Computed properties of Hg4S2SeTe (I-42m)

Hg4S2SeTe was built from Cd4S2SeTe (I-42m) by replacing Cd by Hg.

The geometry is from r2SCAN (our DFT code, 500 eV cutoff) under symmetry constraints. Values from PBEsol (our DFT code) and the machine-learned potential MACE-MPA-0 follow a separate relaxation.

Computing times, on virtual CPUs of a shared AMD EPYC server
Method | k-points | One run
r2SCAN (our DFT code) | 6×6×6 | 2 min on 1 CPU
PBEsol (our DFT code) | 6×6×6 | 71 s on 1 CPU
r2SCAN+rVV10 (our DFT code) | 6×6×6 | 70 s on 1 CPU
HSE06 (VASP) | 3×3×3 | not given
MACE-MPA-0 | n/a | under 1 s on 1 CPU
One run is the wall time to compute the 8-atom cell from scratch, at fixed geometry with those k-points, plus any analysis of its bands, orbitals and charges, which differs between methods. Semilocal runs correct the energies, forces and stresses of HSE06 (VASP) for a coarse k-mesh, and a single run's time leaves them out.

The formation energy's elemental references include the S8 molecule.

{"space_group": "I-42m (No. 121)", "abc_angstrom": [6.154, 6.154, 12.305], "angles": [90, 90, 90], "sites": [["S", "4d", 0, 0.5, 0.25], ["Se", "2b", 0, 0, 0.5], ["Hg", "8i", 0.2592, 0.2592, 0.1349], ["Te", "2a", 0, 0, 0]]}

Hg has 2 S at 2.60, 1 Se at 2.67 and 1 Te at 2.80 Å.

Property | Method and value
Formation energy (eV/atom) | r2SCAN gives −0.209, PBEsol gives −0.171, MACE-MPA-0 gives −0.156
Volume per atom (Å³) | r2SCAN gives 29.13, PBEsol gives 28.35, MACE-MPA-0 gives 30.54
Bulk modulus (GPa) | PBEsol gives 52, MACE-MPA-0 gives 41
Shear modulus (GPa) | PBEsol gives 13, MACE-MPA-0 gives 13
Debye temperature from elasticity (K) | PBEsol gives 144, MACE-MPA-0 gives 141
Highest TO phonon at Γ (cm⁻¹) | r2SCAN gives 246, PBEsol gives 250, MACE-MPA-0 gives 220

It has no band gap in r2SCAN. It has none in HSE06 either. The force field Stillinger-Weber disagrees on the highest TO phonon at Γ, giving 335 cm⁻¹.

At 0 K, r2SCAN finds no imaginary vibration at the zone centre, though MACE-MPA-0 finds a vibration that is very soft or unstable.